Relaxed structures: PdSbS

In PdSbS, one Sb atom in 8 was replaced by Ge, Sn or Pb. All runs used one cell of 24 atoms, in which the atoms and the lattice relaxed.

PdSbS (P213), relaxed in r2SCAN (VASP):
{"group": "P2_13", "cell": {"a": 6.242}, "sites": [["Pd", "4a", 0.0084, 0.0084, 0.0084], ["S", "4a", 0.1115, 0.8885, 0.3885], ["Sb", "4a", 0.1191, 0.6191, 0.8809]]}

Ge substituting for Sb in PdSbS (P213), 1 in 8, relaxed in r2SCAN (VASP):
{"group": "R3", "cell": {"a": 8.76, "c": 21.571}, "sites": [["Ge", "3a", 0, 0, 0.8069], ["Pd", "3a", 0, 0, 0.4955], ["Pd", "3a", 0, 0, 0.9968], ["Pd", "9b", 0.0076, 0.4941, 0.501], ["Pd", "9b", 0.1615, 0.3403, 0.3346], ["S", "3a", 0, 0, 0.1931], ["S", "3a", 0, 0, 0.6969], ["S", "9b", 0.0906, 0.4085, 0.1022], ["S", "9b", 0.0924, 0.4106, 0.602], ["Sb", "3a", 0, 0, 0.3079], ["Sb", "9b", 0.0062, 0.7513, 0.0646], ["Sb", "9b", 0.0098, 0.7535, 0.5632]]}

Ge substituting for Sb in PdSbS (P213), 1 in 8, relaxed in PBE (VASP):
{"group": "R3", "cell": {"a": 8.796, "c": 21.672}, "sites": [["Ge", "3a", 0, 0, 0.8078], ["Pd", "3a", 0, 0, 0.4944], ["Pd", "3a", 0, 0, 0.9955], ["Pd", "9b", 0.0051, 0.4903, 0.5015], ["Pd", "9b", 0.1597, 0.3419, 0.335], ["S", "3a", 0, 0, 0.1929], ["S", "3a", 0, 0, 0.6967], ["S", "9b", 0.0905, 0.4086, 0.1022], ["S", "9b", 0.0925, 0.4106, 0.602], ["Sb", "3a", 0, 0, 0.3087], ["Sb", "9b", 0.0039, 0.7502, 0.0644], ["Sb", "9b", 0.0073, 0.7522, 0.5629]]}

Sn substituting for Sb in PdSbS (P213), 1 in 8, relaxed in r2SCAN (VASP):
{"group": "R3", "cell": {"a": 8.805, "c": 21.641}, "sites": [["Pd", "3a", 0, 0, 0.4953], ["Pd", "3a", 0, 0, 0.9962], ["Pd", "9b", 0.161, 0.3399, 0.8355], ["Pd", "9b", 0.1619, 0.3398, 0.3345], ["S", "3a", 0, 0, 0.1951], ["S", "3a", 0, 0, 0.691], ["S", "9b", 0.0904, 0.4069, 0.1022], ["S", "9b", 0.0919, 0.4094, 0.6016], ["Sb", "3a", 0, 0, 0.3101], ["Sb", "9b", 0.0071, 0.753, 0.0642], ["Sb", "9b", 0.0088, 0.7541, 0.5632], ["Sn", "3a", 0, 0, 0.8084]]}

Sn substituting for Sb in PdSbS (P213), 1 in 8, relaxed in PBE (VASP):
{"group": "R3", "cell": {"a": 8.844, "c": 21.721}, "sites": [["Pd", "3a", 0, 0, 0.4941], ["Pd", "3a", 0, 0, 0.9949], ["Pd", "9b", 0.1594, 0.3419, 0.836], ["Pd", "9b", 0.16, 0.3413, 0.3349], ["S", "3a", 0, 0, 0.1951], ["S", "3a", 0, 0, 0.6907], ["S", "9b", 0.0904, 0.407, 0.1022], ["S", "9b", 0.0919, 0.4093, 0.6017], ["Sb", "3a", 0, 0, 0.311], ["Sb", "9b", 0.0048, 0.7519, 0.0639], ["Sb", "9b", 0.0064, 0.7529, 0.5629], ["Sn", "3a", 0, 0, 0.8092]]}

Pb substituting for Sb in PdSbS (P213), 1 in 8, relaxed in r2SCAN (VASP):
{"group": "R3", "cell": {"a": 8.847, "c": 21.578}, "sites": [["Pb", "3a", 0, 0, 0.8105], ["Pd", "3a", 0, 0, 0.4952], ["Pd", "3a", 0, 0, 0.9958], ["Pd", "9b", 0.1624, 0.3393, 0.3346], ["Pd", "9b", 0.1655, 0.3486, 0.8362], ["S", "3a", 0, 0, 0.1966], ["S", "3a", 0, 0, 0.6861], ["S", "9b", 0.0896, 0.4055, 0.1022], ["S", "9b", 0.0925, 0.409, 0.6013], ["Sb", "3a", 0, 0, 0.3114], ["Sb", "9b", 0.0075, 0.7542, 0.0642], ["Sb", "9b", 0.0083, 0.7542, 0.5631]]}

Pb substituting for Sb in PdSbS (P213), 1 in 8, relaxed in PBE (VASP):
{"group": "R3", "cell": {"a": 8.889, "c": 21.653}, "sites": [["Pb", "3a", 0, 0, 0.3108], ["Pd", "3a", 0, 0, 0.4945], ["Pd", "3a", 0, 0, 0.994], ["Pd", "9b", 0.1604, 0.3407, 0.835], ["Pd", "9b", 0.1635, 0.3504, 0.3366], ["S", "3a", 0, 0, 0.1857], ["S", "3a", 0, 0, 0.6967], ["S", "9b", 0.0899, 0.4056, 0.6022], ["S", "9b", 0.0922, 0.4087, 0.1014], ["Sb", "3a", 0, 0, 0.8125], ["Sb", "9b", 0.0052, 0.753, 0.5638], ["Sb", "9b", 0.006, 0.7531, 0.0628]]}
